Relaxed structures: PtNi3GeSi3

Biaxial strain was applied to PtNi3GeSi3 in the (001) plane. Positive strain is tensile. Indices refer to the conventional cell of the ordered crystal (Pm). The atoms and the rest of the lattice relaxed, so that the only stress is the imposed one.

PtNi3GeSi3 (Pm), relaxed in PBEsol (VASP):
{"group": "Pm", "cell": {"a": 5.268, "b": 3.423, "c": 5.745, "beta": 90.16}, "sites": [["Ge", "1b", 0.8093, 0.5, 0.4019], ["Ni", "1a", 0.0132, 0, 0.19], ["Ni", "1a", 0.5011, 0, 0.3054], ["Ni", "1b", 0.4917, 0.5, 0.6929], ["Pt", "1b", 0.9971, 0.5, 0.8161], ["Si", "1a", 0.1926, 0, 0.573], ["Si", "1a", 0.6688, 0, 0.9258], ["Si", "1b", 0.3262, 0.5, 0.0948]]}

PtNi3GeSi3 (Pm), -1% biaxial strain in the (001) plane, relaxed in PBEsol (VASP):
{"group": "Pm", "cell": {"a": 5.215, "b": 3.388, "c": 5.805, "beta": 90.15}, "sites": [["Ge", "1b", 0.8098, 0.5, 0.4041], ["Ni", "1a", 0.0131, 0, 0.1899], ["Ni", "1a", 0.5015, 0, 0.3046], ["Ni", "1b", 0.4919, 0.5, 0.6934], ["Pt", "1b", 0.9969, 0.5, 0.8154], ["Si", "1a", 0.1933, 0, 0.571], ["Si", "1a", 0.668, 0, 0.928], ["Si", "1b", 0.3255, 0.5, 0.0936]]}

PtNi3GeSi3 (Pm), +1% biaxial strain in the (001) plane, relaxed in PBEsol (VASP):
{"group": "Pm", "cell": {"a": 5.321, "b": 3.457, "c": 5.687, "beta": 90.18}, "sites": [["Ge", "1b", 0.8087, 0.5, 0.3998], ["Ni", "1a", 0.0132, 0, 0.1902], ["Ni", "1a", 0.5006, 0, 0.3061], ["Ni", "1b", 0.4915, 0.5, 0.6924], ["Pt", "1b", 0.9973, 0.5, 0.8168], ["Si", "1a", 0.1921, 0, 0.5749], ["Si", "1a", 0.6696, 0, 0.9237], ["Si", "1b", 0.3269, 0.5, 0.0961]]}

PtNi3GeSi3 (Pm), +2% biaxial strain in the (001) plane, relaxed in PBEsol (VASP):
{"group": "Pm", "cell": {"a": 5.373, "b": 3.491, "c": 5.63, "beta": 90.2}, "sites": [["Ge", "1b", 0.8081, 0.5, 0.3975], ["Ni", "1a", 0.013, 0, 0.1905], ["Ni", "1a", 0.5, 0, 0.3067], ["Ni", "1b", 0.4915, 0.5, 0.6918], ["Pt", "1b", 0.9977, 0.5, 0.8176], ["Si", "1a", 0.1917, 0, 0.577], ["Si", "1a", 0.6704, 0, 0.9215], ["Si", "1b", 0.3276, 0.5, 0.0974]]}

PtNi3GeSi3 (Pm), +2% biaxial strain in the (001) plane, other dimensions held, relaxed in PBEsol (VASP):
{"group": "Pm", "cell": {"a": 5.373, "b": 3.491, "c": 5.745, "beta": 90.17}, "sites": [["Ge", "1b", 0.807, 0.5, 0.4003], ["Ni", "1a", 0.0119, 0, 0.1912], ["Ni", "1a", 0.4984, 0, 0.304], ["Ni", "1b", 0.493, 0.5, 0.6943], ["Pt", "1b", 0.9991, 0.5, 0.8158], ["Si", "1a", 0.1929, 0, 0.5754], ["Si", "1a", 0.6724, 0, 0.924], ["Si", "1b", 0.3254, 0.5, 0.0951]]}
